Relaxed structures: In2PAs

One point defect at a time was put into In2PAs: P vacancy; As vacancy. The perfect cell has 32 atoms. Its lattice was held, and the atoms relaxed.

A neutral P vacancy in In2PAs (P-4m2), 32-atom cell, relaxed in PBEsol (GPAW):
{"group": "I-42m", "cell": {"a": 11.946, "c": 11.939}, "sites": [["As", "16j", 0.0021, 0.2453, 0.2432], ["In", "8i", 0.1156, 0.1156, 0.1007], ["In", "8i", 0.1247, 0.1247, 0.6242], ["In", "16j", 0.1247, 0.3728, 0.377], ["P", "2b", 0, 0, 0.5], ["P", "4c", 0, 0.5, 0], ["P", "8i", 0.2492, 0.2492, 0.4993]]}

A neutral As vacancy in In2PAs (P-4m2), 32-atom cell, spin-polarized, relaxed in PBEsol (GPAW):
{"group": "I-42m", "cell": {"a": 11.946, "c": 11.939}, "sites": [["As", "2a", 0, 0, 0], ["As", "4c", 0, 0.5, 0], ["As", "8i", 0.2328, 0.2328, 0.505], ["In", "8i", 0.0974, 0.0974, 0.6333], ["In", "8i", 0.1326, 0.1326, 0.1222], ["In", "16j", 0.1245, 0.3702, 0.3711], ["P", "16j", 0.0011, 0.2486, 0.2454]]}
